Relaxed structures: MgCd2Te3

Biaxial strain was applied to MgCd2Te3 in the (0001) plane. Positive strain is tensile. Indices refer to the conventional cell of the ordered crystal (P3m1). On the cubic axes of the simpler crystal in which Mg and Cd aren't told apart, (0001) is of the type {111}. The atoms and the rest of the lattice relaxed, so that the only stress is the imposed one.

MgCd2Te3 (P3m1), -1% biaxial strain in the (0001) plane, relaxed in PBEsol (VASP):
{"group": "P3m1", "cell": {"a": 4.538, "c": 11.287}, "sites": [["Cd", "1b", "1/3", "2/3", 0.9974], ["Cd", "1c", "2/3", "1/3", 0.3327], ["Mg", "1a", 0, 0, 0.6671], ["Te", "1a", 0, 0, 0.4201], ["Te", "1b", "1/3", "2/3", 0.7484], ["Te", "1c", "2/3", "1/3", 0.0843]]}

MgCd2Te3 (P3m1), +1% biaxial strain in the (0001) plane, relaxed in PBEsol (VASP):
{"group": "P3m1", "cell": {"a": 4.63, "c": 11.096}, "sites": [["Cd", "1b", "1/3", "2/3", 0.9998], ["Cd", "1c", "2/3", "1/3", 0.3354], ["Mg", "1a", 0, 0, 0.6694], ["Te", "1a", 0, 0, 0.4179], ["Te", "1b", "1/3", "2/3", 0.7456], ["Te", "1c", "2/3", "1/3", 0.0819]]}

MgCd2Te3 (P3m1), +2% biaxial strain in the (0001) plane, relaxed in PBEsol (VASP):
{"group": "P3m1", "cell": {"a": 4.675, "c": 11.004}, "sites": [["Cd", "1b", "1/3", "2/3", 0.0009], ["Cd", "1c", "2/3", "1/3", 0.3368], ["Mg", "1a", 0, 0, 0.6705], ["Te", "1a", 0, 0, 0.4168], ["Te", "1b", "1/3", "2/3", 0.7443], ["Te", "1c", "2/3", "1/3", 0.0808]]}

MgCd2Te3 (P3m1), +2% biaxial strain in the (0001) plane, other dimensions held, relaxed in PBEsol (VASP):
{"group": "P3m1", "cell": {"a": 4.675, "c": 11.191}, "sites": [["Cd", "1b", "1/3", "2/3", 0], ["Cd", "1c", "2/3", "1/3", 0.3353], ["Mg", "1a", 0, 0, 0.6692], ["Te", "1a", 0, 0, 0.4175], ["Te", "1b", "1/3", "2/3", 0.746], ["Te", "1c", "2/3", "1/3", 0.082]]}
